Relaxed structures: BaAg2CuF8

Hydrostatic pressure was applied to BaAg2CuF8. The atoms and the lattice relaxed at each pressure.

BaAg2CuF8 (I-4), at 5 GPa, spin-polarized, relaxed in r2SCAN (VASP):
{"group": "I-4", "cell": {"a": 5.876, "c": 9.029}, "sites": [["Ag", "2a", 0, 0, 0], ["Ag", "2d", 0, 0.5, 0.75], ["Ba", "2b", 0, 0, 0.5], ["Cu", "2c", 0, 0.5, 0.25], ["F", "8g", 0.0746, 0.3207, 0.9905], ["F", "8g", 0.1447, 0.2113, 0.2627]]}

BaAg2CuF8 (I-4), at 5 GPa, spin-polarized, relaxed in PBEsol (Quantum ESPRESSO):
{"group": "I-4", "cell": {"a": 5.841, "c": 9.089}, "sites": [["Ag", "2a", 0, 0, 0], ["Ag", "2d", 0, 0.5, 0.75], ["Ba", "2b", 0, 0, 0.5], ["Cu", "2c", 0, 0.5, 0.25], ["F", "8g", 0.0822, 0.3237, 0.989], ["F", "8g", 0.1473, 0.2137, 0.261]]}

BaAg2CuF8 (I-4), at 10 GPa, spin-polarized, relaxed in r2SCAN (VASP):
{"group": "I-4", "cell": {"a": 5.808, "c": 8.814}, "sites": [["Ag", "2a", 0, 0, 0], ["Ag", "2d", 0, 0.5, 0.75], ["Ba", "2b", 0, 0, 0.5], ["Cu", "2c", 0, 0.5, 0.25], ["F", "8g", 0.0761, 0.3229, 0.9911], ["F", "8g", 0.1483, 0.2103, 0.2609]]}

BaAg2CuF8 (I-4), at 10 GPa, spin-polarized, relaxed in PBEsol (Quantum ESPRESSO):
{"group": "I-4", "cell": {"a": 5.777, "c": 8.839}, "sites": [["Ag", "2a", 0, 0, 0], ["Ag", "2d", 0, 0.5, 0.75], ["Ba", "2b", 0, 0, 0.5], ["Cu", "2c", 0, 0.5, 0.25], ["F", "8g", 0.0818, 0.3257, 0.9903], ["F", "8g", 0.1519, 0.2127, 0.2597]]}

BaAg2CuF8 (I-4), at 15 GPa, spin-polarized, relaxed in r2SCAN (VASP) (doubtful: two programs disagree under PBEsol):
{"group": "I-4", "cell": {"a": 5.754, "c": 8.647}, "sites": [["Ag", "2a", 0, 0, 0], ["Ag", "2d", 0, 0.5, 0.75], ["Ba", "2b", 0, 0, 0.5], ["Cu", "2c", 0, 0.5, 0.25], ["F", "8g", 0.0773, 0.3245, 0.9917], ["F", "8g", 0.1506, 0.2098, 0.2599]]}

BaAg2CuF8 (I-4), at 15 GPa, spin-polarized, relaxed in PBEsol (Quantum ESPRESSO) (doubtful: two programs disagree under PBEsol):
{"group": "I-4", "cell": {"a": 5.725, "c": 8.652}, "sites": [["Ag", "2a", 0, 0, 0], ["Ag", "2d", 0, 0.5, 0.75], ["Ba", "2b", 0, 0, 0.5], ["Cu", "2c", 0, 0.5, 0.25], ["F", "8g", 0.0818, 0.3272, 0.9916], ["F", "8g", 0.1557, 0.2124, 0.2591]]}
